Orthorhombic Mo2WN6 from first principles

Mo2WN6 was derived from WN2 (P6422) by replacing 66.7% of the W by Mo in an ordered pattern.

Structure relaxed by r2SCAN in our DFT code. Also run on that structure: the hybrid HSE06 (VASP) and the hybrid RS-DDH+SOC (our DFT code). Relaxed separately: PBEsol (our DFT code).

Computing times, on virtual CPUs of a shared AMD EPYC server
Method | k-points | One run
r2SCAN (our DFT code) | 5×5×4 | 51 s on 1 CPU
PBEsol (our DFT code) | 5×5×4 | 29 s on 1 CPU
HSE06 (VASP) | 3×3×2 | not given
RS-DDH+SOC (our DFT code) | 3×3×2 | 1.9 min on 2 CPUs
One run is the wall time to compute the 9-atom cell from scratch, at fixed geometry with those k-points, plus any analysis of its bands, orbitals and charges, which differs between methods. One run of RS-DDH+SOC (our DFT code) leaves out the run for its permittivity.

RS-DDH is a range-separated dielectric-dependent hybrid on PBE, with a quarter of exact exchange within the Thomas-Fermi range and a share 1/ε∞ beyond it. By the cell's electronic permittivity in r2SCAN, 1/ε∞ is 8.5%.

The crystal is orthorhombic (C222). Its primitive cell in POSCAR format:
Mo2WN6
1.0
5.7982 0.0062 0
-2.8937 5.0121 0
0 0 6.3747
N Mo W
6 2 1
Direct
0.2114 0.4218 0.5005
0.7886 0.2103 0.1662
0.5763 0.7882 0.8333
0.7886 0.5782 0.5005
0.2114 0.7897 0.1662
0.4237 0.2118 0.8333
0.5 0 0.9998
0.5 0.5 0.6668
0 0.5 0.3333

Mo has 4 N at 1.83 to 1.84 Å; W has 4 N at 1.84 Å.

Property | Method and value
Band gap (eV) | r2SCAN gives 0.71, HSE06 gives 1.12, PBEsol gives 0.49, RS-DDH+SOC gives 0.97
Formation energy (eV/atom) | r2SCAN gives −0.171, PBEsol gives −0.101
Volume per atom (Å³) | r2SCAN gives 20.60, PBEsol gives 20.64
Bulk modulus (GPa) | PBEsol gives 101
Harmonic-mean electron mass (m_e) | r2SCAN gives 0.230, PBEsol gives 0.207
Shear modulus (GPa) | PBEsol gives 21
Debye temperature from elasticity (K) | PBEsol gives 277

In r2SCAN the gap is indirect; the valence edge is mainly N p; the conduction edge is mainly Mo d and W d.

At 0 K, r2SCAN finds a vibration that is very soft or unstable, though PBEsol finds no imaginary vibration at the zone centre.